Relaxed structures: LiSr3TaO6

One point defect at a time was put into LiSr3TaO6: Li vacancy; O vacancy; Li-on-Ta antisite. The perfect cell has 44 atoms. Its lattice was held, and the atoms relaxed.

LiSr3TaO6 (R-3c), relaxed in r2SCAN:
{"group": "R-3c", "cell": {"a": 9.811, "c": 11.176}, "sites": [["Li", "6a", 0, 0, 0.25], ["O", "36f", 0.0246, 0.1761, 0.3957], ["Sr", "18e", 0, 0.3521, 0.25], ["Ta", "6b", 0, 0, 0]]}

A neutral Li vacancy in LiSr3TaO6 (R-3c), 44-atom cell, spin-polarized, relaxed in r2SCAN:
{"group": "R32", "cell": {"a": 9.811, "c": 22.352}, "sites": [["Li", "3b", 0, 0, 0.5], ["Li", "6c", 0, 0, 0.2429], ["O", "18f", 0.0231, 0.1727, 0.1778], ["O", "18f", 0.0246, 0.849, 0.4268], ["O", "18f", 0.0252, 0.1777, 0.6767], ["O", "18f", 0.028, 0.8438, 0.9235], ["Sr", "9d", 0, 0.6517, 0], ["Sr", "9e", 0, 0.6477, 0.5], ["Sr", "18f", 0.0023, 0.3513, 0.2497], ["Ta", "6c", 0, 0, 0.1186], ["Ta", "6c", 0, 0, 0.3738]]}

A neutral Li vacancy in LiSr3TaO6 (R-3c), 44-atom cell, spin-polarized, relaxed in PBEsol:
{"group": "R32", "cell": {"a": 9.747, "c": 22.254}, "sites": [["Li", "3b", 0, 0, 0.5], ["Li", "6c", 0, 0, 0.243], ["O", "18f", 0.024, 0.174, 0.1778], ["O", "18f", 0.0245, 0.848, 0.4269], ["O", "18f", 0.0253, 0.1788, 0.6769], ["O", "18f", 0.029, 0.8432, 0.9237], ["Sr", "9d", 0, 0.6518, 0], ["Sr", "9e", 0, 0.6473, 0.5], ["Sr", "18f", 0.0023, 0.3514, 0.2496], ["Ta", "6c", 0, 0, 0.1187], ["Ta", "6c", 0, 0, 0.3737]]}

A neutral O vacancy in LiSr3TaO6 (R-3c), 44-atom cell, relaxed in r2SCAN:
43
Lattice="4.9054 -2.8321 7.4507 -4.9054 -2.8321 7.4507 0 -5.6643 -7.4507" pbc="T T T"
Li 0.095 -5.808 -4.702
O 1.554 -5.854 -3.067
O -0.964 -6.93 -3.041
Ta 0.001 -5.682 -1.878
O 0.975 -4.337 -0.767
O -1.62 -5.461 -0.731
O 0.619 -7.119 -0.608
Li -0.015 -5.772 0.93
Sr -3.463 -5.66 0.944
Sr 1.726 -2.674 0.919
Sr 1.745 -8.661 0.958
O 3.89 -7.185 1.113
O -3.308 -8.289 1.173
O -0.605 -1.482 1.186
O -1.595 -5.842 2.546
O 0.965 -6.955 2.568
O 0.653 -4.16 2.573
Sr -1.45 -8.479 2.787
Sr 3.168 -5.522 2.773
Sr -1.728 -2.992 2.79
Ta 0.01 -5.65 3.725
Sr 1.692 -8.343 4.67
Sr -3.14 -5.796 4.671
Sr 1.463 -2.854 4.671
O -0.656 -7.132 4.893
O 1.61 -5.469 4.899
O -0.961 -4.336 4.884
O 0.615 -9.812 6.303
O -3.909 -4.085 6.272
O 3.297 -3.069 6.282
Sr -1.737 -8.635 6.522
Li 0.023 -5.663 6.531
Sr -1.731 -2.665 6.533
Sr 3.454 -5.678 6.553
Ta -0.007 -11.31 7.442
O -0.623 -4.162 8.15
O -0.995 -6.947 8.158
O 1.596 -5.887 8.155
Ta -0.009 -5.656 9.325
O 0.608 -7.145 10.5
O -1.616 -5.431 10.483
O 0.995 -4.375 10.471
Li 0.001 -5.767 12.108

A neutral O vacancy in LiSr3TaO6 (R-3c), 44-atom cell, relaxed in PBEsol:
43
Lattice="4.8737 -2.8138 7.4179 -4.8737 -2.8138 7.4179 0 -5.6277 -7.4179" pbc="T T T"
Li 0.086 -5.751 -4.68
O 1.549 -5.808 -3.06
O -0.965 -6.888 -3.033
Ta 0.004 -5.658 -1.861
O 0.97 -4.298 -0.76
O -1.621 -5.425 -0.728
O 0.621 -7.073 -0.598
Li -0.012 -5.715 0.938
Sr -3.443 -5.626 0.94
Sr 1.715 -2.654 0.915
Sr 1.736 -8.61 0.958
O 3.86 -7.134 1.117
O -3.276 -8.235 1.168
O -0.604 -1.486 1.181
O -1.594 -5.805 2.531
O 0.962 -6.922 2.555
O 0.654 -4.13 2.554
Sr -1.439 -8.423 2.771
Sr 3.143 -5.485 2.758
Sr -1.717 -2.977 2.776
Ta 0.009 -5.616 3.712
Sr 1.683 -8.29 4.649
Sr -3.122 -5.764 4.649
Sr 1.455 -2.841 4.645
O -0.656 -7.094 4.878
O 1.612 -5.432 4.88
O -0.959 -4.297 4.864
O -3.876 -4.064 6.236
O 0.61 -9.738 6.273
O 3.262 -3.052 6.253
Sr -1.723 -8.581 6.495
Li 0.025 -5.628 6.506
Sr 3.434 -5.643 6.521
Sr -1.725 -2.651 6.505
Ta -0.009 -11.24 7.409
O -0.997 -6.908 8.117
O 1.595 -5.856 8.115
O -0.616 -4.123 8.109
Ta -0.008 -5.622 9.284
O -1.617 -5.39 10.438
O 1 -4.345 10.431
O 0.604 -7.111 10.456
Li 0.008 -5.729 12.055

A neutral Li-on-Ta antisite in LiSr3TaO6 (R-3c), 44-atom cell, spin-polarized, relaxed in r2SCAN:
{"group": "R-3", "cell": {"a": 9.811, "c": 22.352}, "sites": [["Li", "3a", 0, 0, 0], ["Li", "6c", 0, 0, 0.1223], ["Li", "6c", 0, 0, 0.3763], ["O", "18f", 0.0101, 0.8479, 0.0595], ["O", "18f", 0.0116, 0.1723, 0.3036], ["O", "18f", 0.0182, 0.1751, 0.7993], ["O", "18f", 0.0364, 0.8555, 0.5521], ["Sr", "18f", 0.0057, 0.3598, 0.8726], ["Sr", "18f", 0.0161, 0.6496, 0.6244], ["Ta", "3b", 0, 0, 0.5], ["Ta", "6c", 0, 0, 0.2524]]}

A neutral Li-on-Ta antisite in LiSr3TaO6 (R-3c), 44-atom cell, spin-polarized, relaxed in PBEsol:
{"group": "R-3", "cell": {"a": 9.747, "c": 22.254}, "sites": [["Li", "3a", 0, 0, 0], ["Li", "6c", 0, 0, 0.1179], ["Li", "6c", 0, 0, 0.3753], ["O", "18f", 0.0097, 0.8437, 0.0587], ["O", "18f", 0.0101, 0.1717, 0.3039], ["O", "18f", 0.019, 0.177, 0.7994], ["O", "18f", 0.0357, 0.854, 0.5522], ["Sr", "18f", 0.0046, 0.3588, 0.8731], ["Sr", "18f", 0.0169, 0.7022, 0.9579], ["Ta", "3b", 0, 0, 0.5], ["Ta", "6c", 0, 0, 0.2512]]}
